Relaxed structures: InGa3Se4

One point defect at a time was put into InGa3Se4: Ga vacancy (site 1 of 3); In vacancy. The perfect cell has 32 atoms. Its lattice was held, and the atoms relaxed.

A neutral Ga vacancy (site 1 of 3) in InGa3Se4 (P3m1), 32-atom cell, relaxed in PBE+D3(BJ) (VASP):
31
Lattice="7.6611 0 0 -3.8305 6.6347 0 0 0 16.1771" pbc="T T T"
Se 1.916 1.146 1.4
Se 5.746 1.156 1.399
Se -0.005 4.467 1.411
Se 3.836 4.467 1.411
In 0.004 2.25 2.809
In 3.827 2.25 2.809
In -1.915 5.578 2.82
In 1.916 5.579 2.803
Ga 0.003 2.24 5.443
Ga 3.828 2.24 5.443
Ga 1.916 5.571 5.432
Ga -1.915 5.572 5.451
Se 1.916 1.146 6.622
Se 5.746 1.143 6.613
Se 0.006 4.458 6.59
Se 3.825 4.458 6.59
Se -1.915 5.103 9.621
Se 1.916 5.391 9.774
Se 0.303 1.792 10.412
Se 3.529 1.792 10.412
Ga -0.031 4.223 10.823
Ga 3.862 4.223 10.823
Ga 5.746 0.901 11.047
Ga 1.916 1.409 12.615
Ga 0.003 4.553 13.254
Ga 3.828 4.553 13.254
Ga 5.746 1.195 13.481
Se -1.915 5.917 14.039
Se 0.098 2.329 14.341
Se 3.733 2.329 14.341
Se 1.916 5.57 14.509

A neutral In vacancy in InGa3Se4 (P3m1), 32-atom cell, spin-polarized, relaxed in PBE+D3(BJ) (VASP):
{"group": "P3m1", "cell": {"a": 7.661, "c": 16.177}, "sites": [["Ga", "1a", 0, 0, 0.3821], ["Ga", "1c", "2/3", "1/3", 0.6734], ["Ga", "1c", "2/3", "1/3", 0.8249], ["Ga", "3d", 0.1667, 0.3333, 0.8244], ["Ga", "3d", 0.1676, 0.3351, 0.6731], ["Ga", "3d", 0.5089, 0.0178, 0.3254], ["In", "3d", 0.0032, 0.5016, 0.163], ["Se", "1a", 0, 0, 0.6017], ["Se", "1a", 0, 0, 0.8948], ["Se", "1c", "2/3", "1/3", 0.0791], ["Se", "1c", "2/3", "1/3", 0.4096], ["Se", "3d", 0.0007, 0.5003, 0.8953], ["Se", "3d", 0.1442, 0.2884, 0.0994], ["Se", "3d", 0.1766, 0.3533, 0.405], ["Se", "3d", 0.5001, 0.0002, 0.6012]]}
